Relaxed structures: BaTi2As2O

One point defect at a time was put into BaTi2As2O: As vacancy; Ti-on-As antisite; As interstitial. The perfect cell has 24 atoms. Its lattice was held, and the atoms relaxed.

A neutral As vacancy in BaTi2As2O (P4/mmm), 24-atom cell, relaxed in PBE (Quantum ESPRESSO):
{"group": "I4mm", "cell": {"a": 8.107, "c": 14.79}, "sites": [["As", "2a", 0, 0, 0.3742], ["As", "2a", 0, 0, 0.6225], ["As", "2a", 0, 0, 0.8816], ["As", "4b", 0, 0.5, 0.1205], ["As", "4b", 0, 0.5, 0.3777], ["Ba", "8c", 0.2476, 0.2476, 0.7467], ["O", "8c", 0.2478, 0.2478, 0.0091], ["Ti", "8d", 0, 0.2465, 0.5006], ["Ti", "8d", 0, 0.258, 0.9947]]}

A neutral Ti-on-As antisite in BaTi2As2O (P4/mmm), 24-atom cell, relaxed in PBE (Quantum ESPRESSO):
{"group": "I4mm", "cell": {"a": 8.107, "c": 14.79}, "sites": [["As", "2a", 0, 0, 0.3629], ["As", "2a", 0, 0, 0.6143], ["As", "2a", 0, 0, 0.8828], ["As", "4b", 0, 0.5, 0.1229], ["As", "4b", 0, 0.5, 0.3794], ["Ba", "8c", 0.2388, 0.2388, 0.7573], ["O", "8c", 0.249, 0.249, 0.4921], ["Ti", "2a", 0, 0, 0.1346], ["Ti", "8d", 0, 0.2475, 0.0059], ["Ti", "8d", 0, 0.2495, 0.4949]]}

A neutral As interstitial in BaTi2As2O (P4/mmm), 24-atom cell, relaxed in PBE (Quantum ESPRESSO):
25
Lattice="0 8.1072 0 -8.1072 0 0 4.0536 4.0536 7.3951" pbc="T T T"
Ti -4.054 2.24 0.032
Ti -4.054 5.868 0.032
Ti -5.846 8.107 0.087
Ti -2.261 8.107 0.087
O -6.055 2.025 0.209
O -2.052 2.025 0.209
O -6.055 6.082 0.209
O -2.052 6.082 0.209
Ti 0 1.76 0.266
Ti 0 6.347 0.266
As 0 4.054 1.62
As -4.054 4.054 1.844
As -4.054 8.107 1.933
As 0 8.107 2.039
Ba -6.183 2.148 3.449
Ba -1.924 2.148 3.449
Ba -6.183 5.959 3.449
Ba -1.924 5.959 3.449
As -4.054 6.9 5.406
As -4.054 9.314 5.406
As 0 4.054 5.627
As 0 8.107 5.584
As -4.054 4.054 5.759
Ti -2.324 8.107 7.073
Ti 2.324 8.107 7.073
